Hexagonal TaNb3N4 from first principles

The starting structure is that of NbN (P6_3/mmc), with 1/4 of the Nb replaced by Ta in one ordered arrangement.

Method
We optimised the atoms and lattice with plane-wave PBEsol in VASP, keeping the symmetry. For comparison we relaxed it with the machine-learned potential MACE-MPA-0.

Computing times, on virtual CPUs of a shared server
Method | k-points | One run
PBEsol (VASP) | 15×15×4 | 2.6 min on 2 CPUs
rSCAN (VASP) | 15×15×4 | 11 min on 2 CPUs
MACE-MPA-0 | n/a | under 1 s on 1 CPU
One run is the wall time to compute the 8-atom cell from scratch, at fixed geometry with those k-points, plus any analysis of its bands, orbitals and charges, which differs between methods.

The density of states is a broadened average over interpolated bands, and can be 20% or more from the value at the Fermi level itself.

Structure
The crystal is hexagonal, P-6m2 (No. 187), with a = 2.955 Å, c = 11.041 Å. Its sites are N 2g (0, 0, 0.1249), 2g (0, 0, 0.3754); Nb 1e (2/3, 1/3, 0), 2h (1/3, 2/3, 0.2493); Ta 1f (2/3, 1/3, 1/2).

Properties
Property | Method and value
Formation energy (eV/atom) | PBEsol gives −1.343, MACE-MPA-0 gives −1.101
Volume per atom (Å³) | PBEsol gives 10.43, MACE-MPA-0 gives 10.85
Bulk modulus (GPa) | MACE-MPA-0 gives 347
Density of states at E_F (states/eV per atom) | PBEsol gives 0.19

It has no band gap in PBEsol, and the states at the Fermi level are mainly Nb d and Ta d. Local-orbital LDA in the program SIESTA disagrees on the formation energy, giving −1.757 eV/atom.

Stability
At 0 K, MACE-MPA-0 finds no imaginary vibration in a supercell of 32 atoms.